Relaxed structures: UFeSi

Films of UFeSi with (010) faces were cut to different thicknesses. Each has the bulk's composition, and bare surfaces. The in-plane lattice was held at the bulk's, and all atoms relaxed.

UFeSi (Pnma), relaxed in r2SCAN:
{"group": "Pnma", "cell": {"a": 7.259, "b": 3.855, "c": 6.443}, "sites": [["Fe", "4c", 0.1216, 0.75, 0.9295], ["Si", "4c", 0.1986, 0.25, 0.1113], ["U", "4c", 0.0116, 0.25, 0.6585]]}

The (010) surface of UFeSi (Pnma), 3.8 Å film, relaxed in r2SCAN:
12
Lattice="6.4401 0 0 0 7.2522 0 0 0 14.9177" pbc="T T F"
Si 3.803 2.301 6.124
Si 5.857 5.927 6.124
U 1.027 3.442 6.774
U 2.193 7.068 6.774
Fe 5.653 0.931 6.894
Fe 4.007 4.558 6.894
Fe 2.433 2.695 8.024
Fe 0.787 6.321 8.024
U 4.247 0.184 8.144
U 5.413 3.81 8.144
Si 0.583 1.325 8.794
Si 2.637 4.951 8.794

The (010) surface of UFeSi (Pnma), 3.8 Å film, relaxed in PBEsol:
12
Lattice="6.3923 0 0 0 7.2225 0 0 0 14.9177" pbc="T T F"
Si 3.782 2.283 6.134
Si 5.807 5.895 6.134
U 1.035 3.431 6.771
U 2.161 7.042 6.771
Fe 5.647 0.947 6.869
Fe 3.941 4.558 6.869
Fe 2.451 2.664 8.049
Fe 0.745 6.275 8.049
U 4.232 0.18 8.146
U 5.357 3.792 8.146
Si 0.585 1.328 8.784
Si 2.611 4.939 8.784

The (010) surface of UFeSi (Pnma), 5.8 Å film, relaxed in r2SCAN:
18
Lattice="6.4401 0 0 0 7.2522 0 0 0 16.8355" pbc="T T F"
Si 3.854 2.294 6.284
Si 5.807 5.921 6.284
Fe 5.724 0.918 6.669
U 0.865 3.49 6.7
Fe 3.936 4.545 6.669
U 2.355 7.116 6.7
U 4.345 0.103 8.418
Si 0.618 1.338 8.418
Fe 2.637 2.645 8.418
U 5.316 3.729 8.418
Si 2.602 4.964 8.418
Fe 0.583 6.272 8.418
U 0.865 3.49 10.136
U 2.355 7.116 10.136
Fe 5.724 0.918 10.167
Fe 3.936 4.545 10.167
Si 3.854 2.294 10.551
Si 5.807 5.921 10.551

The (010) surface of UFeSi (Pnma), 5.8 Å film, relaxed in PBEsol:
18
Lattice="6.3923 0 0 0 7.2225 0 0 0 16.8355" pbc="T T F"
Si 3.831 2.281 6.301
Si 5.757 5.892 6.301
Fe 5.712 0.935 6.662
U 0.877 3.462 6.697
Fe 3.877 4.546 6.662
U 2.319 7.073 6.697
U 4.308 0.108 8.418
Si 0.626 1.336 8.418
Fe 2.642 2.62 8.418
U 5.28 3.72 8.418
Si 2.57 4.948 8.418
Fe 0.554 6.231 8.418
U 0.877 3.462 10.139
U 2.319 7.073 10.139
Fe 5.712 0.935 10.174
Fe 3.877 4.546 10.174
Si 3.831 2.281 10.535
Si 5.757 5.892 10.535

The (010) surface of UFeSi (Pnma), 7.7 Å film, relaxed in r2SCAN:
24
Lattice="6.4401 0 0 0 7.2522 0 0 0 18.7532" pbc="T T F"
Si 3.919 2.11 6.128
Si 5.742 5.736 6.128
Fe 5.631 0.684 6.813
U 0.989 3.334 6.788
Fe 4.029 4.31 6.813
U 2.232 6.96 6.788
Fe 2.533 2.404 8.033
Fe 0.687 6.031 8.033
U 4.199 0.068 8.288
U 5.461 3.694 8.288
Si 0.477 1.156 8.616
Si 2.743 4.782 8.616
Si 3.697 2.47 10.137
Si 5.963 6.096 10.137
U 0.979 3.558 10.465
U 2.241 7.185 10.465
Fe 5.753 1.222 10.72
Fe 3.907 4.848 10.72
Fe 2.411 2.942 11.94
Fe 0.809 6.568 11.94
U 4.209 0.292 11.965
U 5.452 3.918 11.965
Si 0.699 1.516 12.625
Si 2.521 5.142 12.625

The (010) surface of UFeSi (Pnma), 7.7 Å film, relaxed in PBEsol:
24
Lattice="6.3923 0 0 0 7.2225 0 0 0 18.7532" pbc="T T F"
Si 3.923 2.136 6.167
Si 5.666 5.747 6.167
Fe 5.628 0.73 6.812
U 0.974 3.35 6.796
Fe 3.961 4.341 6.812
U 2.222 6.961 6.796
Fe 2.546 2.416 8.063
Fe 0.65 6.027 8.063
U 4.185 0.1 8.347
U 5.403 3.712 8.347
Si 0.495 1.198 8.607
Si 2.701 4.809 8.607
Si 3.691 2.413 10.146
Si 5.897 6.024 10.146
U 0.989 3.511 10.407
U 2.207 7.122 10.407
Fe 5.742 1.196 10.69
Fe 3.846 4.807 10.69
Fe 2.431 2.882 11.941
Fe 0.765 6.493 11.941
U 4.17 0.261 11.957
U 5.418 3.872 11.957
Si 0.727 1.475 12.587
Si 2.469 5.087 12.587
